Crystal record: Ga3PAsBi (Imm2)

Ga3PAsBi was derived from In3PAsSb (Imm2; itself made from InAs by substitution) by replacing Sb by Bi, then replacing In by Ga.

How was it computed?
Structure relaxed by PBEsol in the program VASP. Relaxed separately: the machine-learned potential MACE-MPA-0.

Computing times, on virtual CPUs of a shared server
Method | k-points | One run
PBEsol (VASP) | 8×8×8 | 2.8 min on 2 CPUs
TPSS (VASP) | 8×8×8 | 5.5 min on 4 CPUs
MACE-MPA-0 | n/a | under 1 s on 1 CPU
One run is the wall time to compute the 6-atom cell from scratch, at fixed geometry with those k-points, plus any analysis of its bands, orbitals and charges, which differs between methods.

The formation energy's elemental references include orthorhombic P.

Where are the atoms?
data_Ga3PAsBi
_symmetry_space_group_name_H-M 'Imm2'
_symmetry_Int_Tables_number 44
_cell_length_a 4.094
_cell_length_b 4.094
_cell_length_c 17.489
_cell_angle_alpha 90
_cell_angle_beta 90
_cell_angle_gamma 90
loop_
_atom_site_label
_atom_site_fract_x
_atom_site_fract_y
_atom_site_fract_z
P1 0 0 0.0059
As1 0 0 0.6589
Ga1 0.5 0 0.0795
Ga2 0 0.5 0.2382
Ga3 0.5 0 0.4324
Bi1 0 0 0.3352

What does the calculation predict?
Property | Method and value
Formation energy (eV/atom) | PBEsol gives −0.145, MACE-MPA-0 gives −0.211
Volume per atom (Å³) | PBEsol gives 24.43, MACE-MPA-0 gives 25.43
Bulk modulus (GPa) | MACE-MPA-0 gives 56
Highest TO phonon at Γ (cm⁻¹) | MACE-MPA-0 gives 322

It has no band gap in PBEsol.

What is known of its stability?
At 0 K, local-orbital LDA in the program CP2K finds no imaginary vibration at the zone centre.